Relaxed structures: ScAgSe2

Films of ScAgSe2 were cut with (001) or (010) faces. Each has the bulk's composition, and bare surfaces. The in-plane lattice was held at the bulk's, and all atoms relaxed.

ScAgSe2 (P212121), relaxed in optPBE-vdW (VASP):
{"group": "P2_12_12_1", "cell": {"a": 4.02, "b": 6.842, "c": 13.329}, "sites": [["Ag", "4a", 0.0255, 0.2143, 0.3805], ["Sc", "4a", 0.2186, 0.7207, 0.3695], ["Se", "4a", 0.2176, 0.5748, 0.7251], ["Se", "4a", 0.2251, 0.9693, 0.5315]]}

ScAgSe2 (P212121), relaxed in LDA (our DFT code):
{"group": "P2_12_12_1", "cell": {"a": 3.937, "b": 6.442, "c": 12.963}, "sites": [["Ag", "4a", 0.0263, 0.2172, 0.3714], ["Sc", "4a", 0.1974, 0.7148, 0.3722], ["Se", "4a", 0.1971, 0.5731, 0.7236], ["Se", "4a", 0.2082, 0.9843, 0.5296]]}

ScAgSe2 (P212121), relaxed in r2SCAN+SOC (our DFT code):
{"group": "P2_12_12_1", "cell": {"a": 3.989, "b": 6.773, "c": 13.219}, "sites": [["Ag", "4a", 0.0246, 0.2131, 0.381], ["Sc", "4a", 0.2252, 0.7196, 0.3698], ["Se", "4a", 0.2239, 0.5766, 0.7252], ["Se", "4a", 0.2301, 0.971, 0.531]]}

The (001) surface of ScAgSe2 (P212121), 13.1 Å film, relaxed in optPBE-vdW (VASP):
16
Lattice="4.0206 0 0 0 6.8429 0 0 0 25.3121" pbc="T T F"
Se 3.268 5.922 6.225
Ag 3.269 1.144 7.686
Sc 1.257 5.228 7.818
Se 3.268 3.488 8.773
Se 1.257 0.114 9.865
Sc 3.267 1.766 10.93
Ag 3.261 5.193 11.051
Se 1.257 3.205 12.084
Se 3.267 0.216 13.228
Ag 1.251 5.072 14.262
Sc 1.257 1.655 14.382
Se 3.267 3.307 15.447
Se 1.257 6.776 16.539
Sc 3.268 5.037 17.494
Ag 1.259 2.278 17.626
Se 1.258 4.342 19.087

The (001) surface of ScAgSe2 (P212121), 13.1 Å film, relaxed in LDA (our DFT code):
16
Lattice="3.9369 0 0 0 6.442 0 0 0 25.3121" pbc="T T F"
Se 3.198 5.627 6.335
Sc 1.23 4.917 7.878
Ag 3.199 0.921 8.069
Se 3.198 3.294 8.865
Se 1.23 0.112 9.931
Sc 3.199 1.695 11.033
Ag 3.2 4.903 11.001
Se 1.23 3.127 12.116
Se 3.199 0.094 13.196
Sc 1.231 1.526 14.279
Ag 1.232 4.76 14.311
Se 3.199 3.109 15.381
Se 1.23 6.369 16.447
Ag 1.23 2.3 17.243
Sc 3.198 4.746 17.434
Se 1.23 4.036 18.977

The (001) surface of ScAgSe2 (P212121), 13.1 Å film, relaxed in r2SCAN+SOC (our DFT code):
16
Lattice="3.9895 0 0 0 6.7726 0 0 0 25.3121" pbc="T T F"
Se 3.241 5.911 6.288
Ag 3.241 1.123 7.811
Sc 1.247 5.182 7.841
Se 3.241 3.473 8.815
Se 1.247 0.13 9.882
Sc 3.242 1.763 10.955
Ag 3.243 5.144 11.059
Se 1.247 3.193 12.103
Se 3.241 0.193 13.209
Ag 1.248 5.015 14.253
Sc 1.247 1.623 14.357
Se 3.242 3.257 15.43
Se 1.247 6.686 16.497
Ag 1.246 2.264 17.501
Sc 3.241 4.977 17.471
Se 1.246 4.248 19.024

The (010) surface of ScAgSe2 (P212121), 9.8 Å film, relaxed in HSE06 (our DFT code):
24
Lattice="13.1921 0 0 0 3.9979 0 0 0 22.5885" pbc="T T F"
Se 12.746 2.862 6.173
Se 2.953 0.863 6.53
Sc 11.789 0.863 7.573
Sc 1.749 2.861 7.678
Ag 8.586 0.864 7.895
Se 10.104 2.862 8.622
Ag 4.282 0.864 8.667
Se 0.513 0.863 9.275
Se 6.731 0.861 9.713
Se 3.591 2.861 10.56
Sc 8.258 2.861 10.779
Ag 12.046 0.863 11.241
Ag 1.146 2.862 11.347
Sc 4.935 0.862 11.81
Se 9.601 0.862 12.028
Se 6.461 2.86 12.876
Se 12.679 2.862 13.314
Ag 8.91 2.863 13.921
Se 3.088 0.863 13.966
Ag 4.606 2.863 14.694
Sc 11.443 0.863 14.911
Sc 1.403 2.862 15.016
Se 10.239 2.862 16.059
Se 0.446 0.863 16.416

The (010) surface of ScAgSe2 (P212121), 9.8 Å film, relaxed in PBEsol (VASP):
24
Lattice="13.1081 0 0 0 3.9691 0 0 0 22.5885" pbc="T T F"
Se 12.784 2.841 6.269
Se 2.991 0.857 6.619
Sc 11.795 0.856 7.625
Sc 1.845 2.841 7.83
Ag 8.725 0.856 8.248
Ag 4.125 0.857 8.844
Se 10.202 2.841 8.819
Se 0.548 0.857 9.357
Se 6.638 0.856 9.674
Se 3.549 2.841 10.591
Sc 8.157 2.841 10.75
Ag 12.034 0.859 11.328
Ag 1.074 2.844 11.26
Sc 4.952 0.856 11.839
Se 9.559 0.856 11.998
Se 6.47 2.841 12.914
Se 12.56 2.841 13.232
Ag 8.983 2.841 13.745
Se 2.906 0.856 13.769
Ag 4.383 2.841 14.341
Sc 11.263 0.856 14.759
Sc 1.313 2.841 14.963
Se 10.117 2.841 15.97
Se 0.324 0.856 16.319

The (010) surface of ScAgSe2 (P212121), 9.8 Å film, relaxed in r2SCAN (our DFT code):
24
Lattice="13.2209 0 0 0 3.9879 0 0 0 22.5885" pbc="T T F"
Se 12.814 2.854 6.171
Se 3.006 0.861 6.536
Sc 11.844 0.86 7.57
Sc 1.789 2.855 7.68
Ag 8.674 0.859 8.004
Ag 4.249 0.86 8.72
Se 10.186 2.854 8.675
Se 0.533 0.861 9.277
Se 6.73 0.863 9.696
Se 3.579 2.855 10.573
Sc 8.268 2.855 10.77
Ag 12.11 0.861 11.253
Ag 1.111 2.855 11.335
Sc 4.953 0.861 11.819
Se 9.642 0.861 12.015
Se 6.491 2.856 12.893
Se 12.688 2.855 13.312
Se 3.034 0.86 13.914
Ag 8.972 2.854 13.868
Ag 4.547 2.853 14.584
Sc 11.432 0.861 14.908
Sc 1.377 2.854 15.018
Se 10.215 2.855 16.053
Se 0.407 0.86 16.417

The (010) surface of ScAgSe2 (P212121), 9.8 Å film, relaxed in optPBE-vdW (VASP):
24
Lattice="13.3276 0 0 0 4.0206 0 0 0 22.5885" pbc="T T F"
Se 13.028 2.88 6.247
Se 3.028 0.87 6.494
Sc 12.068 0.87 7.649
Sc 1.928 2.88 7.803
Ag 8.853 0.869 7.934
Ag 4.77 0.874 8.303
Se 10.362 2.88 8.781
Se 0.648 0.867 9.377
Se 6.922 0.871 9.745
Se 3.666 2.882 10.355
Sc 8.435 2.882 10.886
Ag 11.973 0.839 11.017
Ag 1.355 2.849 11.571
Sc 4.893 0.872 11.702
Se 9.662 0.871 12.234
Se 6.405 2.882 12.844
Se 12.68 2.878 13.211
Se 2.965 0.87 13.808
Ag 8.558 2.884 14.286
Ag 4.474 2.879 14.655
Sc 11.399 0.87 14.786
Sc 1.259 2.88 14.939
Se 10.3 2.88 16.094
Se 0.299 0.87 16.342

The (010) surface of ScAgSe2 (P212121), 9.8 Å film, relaxed in LDA (our DFT code):
24
Lattice="12.9634 0 0 0 3.9369 0 0 0 22.5885" pbc="T T F"
Se 12.676 2.818 6.343
Se 2.957 0.85 6.697
Sc 11.666 0.85 7.651
Sc 1.849 2.818 7.918
Ag 8.659 0.85 8.339
Ag 4.079 0.846 8.901
Se 10.113 2.818 8.866
Se 0.523 0.85 9.383
Se 6.564 0.85 9.693
Se 3.501 2.819 10.598
Sc 8.066 2.819 10.748
Ag 1.037 2.817 11.212
Ag 11.926 0.849 11.376
Sc 4.897 0.85 11.841
Se 9.462 0.85 11.991
Se 6.4 2.819 12.896
Se 12.441 2.819 13.205
Se 2.85 0.85 13.723
Ag 8.885 2.815 13.688
Ag 4.305 2.818 14.249
Sc 11.114 0.85 14.67
Sc 1.298 2.818 14.938
Se 10.006 2.818 15.892
Se 0.288 0.85 16.245

The (010) surface of ScAgSe2 (P212121), 9.8 Å film, relaxed in r2SCAN+SOC (our DFT code):
24
Lattice="13.2196 0 0 0 3.9895 0 0 0 22.5885" pbc="T T F"
Se 12.814 2.856 6.171
Se 3.006 0.861 6.538
Sc 11.844 0.861 7.569
Sc 1.79 2.856 7.682
Ag 8.677 0.861 8.011
Ag 4.245 0.861 8.725
Se 10.188 2.856 8.676
Se 0.532 0.861 9.277
Se 6.728 0.861 9.695
Se 3.579 2.856 10.575
Sc 8.267 2.856 10.768
Ag 12.111 0.861 11.257
Ag 1.108 2.856 11.332
Sc 4.953 0.861 11.821
Se 9.641 0.861 12.013
Se 6.491 2.855 12.894
Se 12.688 2.856 13.312
Se 3.032 0.861 13.912
Ag 8.974 2.855 13.863
Ag 4.543 2.856 14.577
Sc 11.43 0.861 14.906
Sc 1.376 2.856 15.02
Se 10.213 2.856 16.051
Se 0.406 0.861 16.418
